Relaxed structures: Fe2PtPd

Films of Fe2PtPd with (110) faces were cut to different thicknesses. Each has the bulk's composition, and bare surfaces. Indices refer to the conventional cell of the ordered crystal (Pmmm). On the tetragonal axes of the simpler crystal in which Pd and Pt aren't told apart, (110) is of the type {101}. The in-plane lattice was held at the bulk's, and all atoms relaxed.

The (110) surface of Fe2PtPd (Pmmm), 4.4 Å film, spin-polarized, relaxed in PBE:
8
Lattice="5.4475 0 0 0 4.6442 0 0 0 15.2055" pbc="T T F"
Pd 2.724 0.767 6.432
Pt 0 0.79 6.463
Fe 1.342 3.064 6.659
Fe 4.105 3.064 6.659
Fe 1.342 1.437 8.546
Fe 4.105 1.437 8.546
Pt 0 3.711 8.743
Pd 2.724 3.735 8.773

The (110) surface of Fe2PtPd (Pmmm), 6.6 Å film, spin-polarized, relaxed in PBE:
12
Lattice="5.4475 0 0 0 4.6442 0 0 0 17.411" pbc="T T F"
Pt 0 0.796 6.543
Pd 2.724 0.787 6.485
Fe 1.326 3.052 6.57
Fe 4.122 3.052 6.57
Fe 1.375 1.453 8.705
Fe 4.072 1.453 8.705
Pt 0 3.775 8.705
Pd 2.724 3.775 8.705
Fe 1.326 4.498 10.841
Fe 4.122 4.498 10.841
Pt 0 2.11 10.868
Pd 2.724 2.119 10.926

The (110) surface of Fe2PtPd (Pmmm), 8.8 Å film, spin-polarized, relaxed in PBE:
16
Lattice="5.4475 0 0 0 4.6442 0 0 0 19.6165" pbc="T T F"
Pt 0 0.806 6.543
Pd 2.724 0.818 6.496
Fe 1.306 3.082 6.547
Fe 4.142 3.082 6.547
Fe 1.362 1.412 8.714
Fe 4.085 1.412 8.714
Pd 2.724 3.736 8.677
Pt 0 3.752 8.712
Pt 0 2.203 10.904
Pd 2.724 2.219 10.94
Fe 1.362 4.543 10.903
Fe 4.085 4.543 10.903
Pt 0 0.504 13.073
Pd 2.724 0.493 13.121
Fe 1.306 2.873 13.07
Fe 4.142 2.873 13.07
